Relaxed structures: Pd2AuCu2

Films of Pd2AuCu2 with (001) faces were cut to different thicknesses. Each has the bulk's composition, and bare surfaces. Indices refer to the conventional cell of the ordered crystal (C2/m). On the tetragonal axes of the simpler crystal in which Cu and Pd aren't told apart, (001) is of the type {110}. The in-plane lattice was held at the bulk's, and all atoms relaxed.

Pd2AuCu2 (C2/m), relaxed in PBEsol:
{"group": "C2/m", "cell": {"a": 8.298, "b": 3.874, "c": 5.816, "beta": 132.21}, "sites": [["Au", "2a", 0, 0, 0], ["Cu", "4i", 0.0939, 0.5, 0.7895], ["Pd", "4i", 0.2016, 0, 0.6141]]}

The (001) surface of Pd2AuCu2 (C2/m), 4.3 Å film, relaxed in r2SCAN:
5
Lattice="3.9127 0 0 -1.9564 4.1631 0 0 0 16.3217" pbc="T T F"
Pd 0 0.764 6.527
Cu 1.956 2.298 7.345
Au 0 3.915 8.161
Cu 0 1.37 8.977
Pd 1.956 2.903 9.794

The (001) surface of Pd2AuCu2 (C2/m), 4.3 Å film, relaxed in PBEsol:
5
Lattice="3.8744 0 0 -1.9372 4.1492 0 0 0 16.3217" pbc="T T F"
Pd 0 0.749 6.54
Cu 1.937 2.286 7.343
Au 0 3.902 8.161
Cu 0 1.369 8.979
Pd 1.937 2.906 9.782

The (001) surface of Pd2AuCu2 (C2/m), 8.6 Å film, relaxed in r2SCAN:
10
Lattice="3.9127 0 0 -1.9564 4.1631 0 0 0 20.6284" pbc="T T F"
Pd 0 0.842 6.586
Cu 1.956 2.259 7.383
Au 0 3.805 8.032
Cu 0 1.332 9.087
Pd 1.956 2.962 9.868
Pd 1.956 0.458 10.76
Cu 0 2.088 11.541
Au 1.956 3.778 12.596
Cu 1.956 1.161 13.246
Pd 0 2.578 14.043

The (001) surface of Pd2AuCu2 (C2/m), 8.6 Å film, relaxed in PBEsol:
10
Lattice="3.8744 0 0 -1.9372 4.1492 0 0 0 20.6284" pbc="T T F"
Pd 0 0.804 6.609
Cu 1.937 2.238 7.398
Au 0 3.786 8.062
Cu 0 1.322 9.092
Pd 1.937 2.949 9.877
Pd 1.937 0.459 10.751
Cu 0 2.087 11.536
Au 1.937 3.772 12.567
Cu 1.937 1.171 13.23
Pd 0 2.604 14.019

The (001) surface of Pd2AuCu2 (C2/m), 12.9 Å film, relaxed in r2SCAN:
15
Lattice="3.9127 0 0 -1.9564 4.1631 0 0 0 24.9352" pbc="T T F"
Pd 0 0.866 6.578
Cu 1.956 2.302 7.333
Au 0 3.844 8.025
Cu 0 1.354 9.077
Pd 1.956 2.974 9.821
Pd 1.956 0.487 10.781
Cu 0 2.065 11.559
Au 1.956 3.668 12.468
Cu 1.956 1.107 13.377
Pd 0 2.685 14.154
Pd 0 0.198 15.114
Cu 1.956 1.818 15.859
Au 0 3.491 16.91
Cu 0 0.87 17.602
Pd 1.956 2.306 18.358

The (001) surface of Pd2AuCu2 (C2/m), 12.9 Å film, relaxed in PBEsol:
15
Lattice="3.8744 0 0 -1.9372 4.1492 0 0 0 24.9352" pbc="T T F"
Pd 0 0.801 6.615
Cu 1.937 2.251 7.371
Au 0 3.798 8.07
Cu 0 1.32 9.097
Pd 1.937 2.939 9.85
Pd 1.937 0.464 10.786
Cu 0 2.047 11.572
Au 1.937 3.655 12.468
Cu 1.937 1.114 13.363
Pd 0 2.697 14.15
Pd 0 0.223 15.085
Cu 1.937 1.841 15.838
Au 0 3.513 16.865
Cu 0 0.91 17.564
Pd 1.937 2.36 18.32
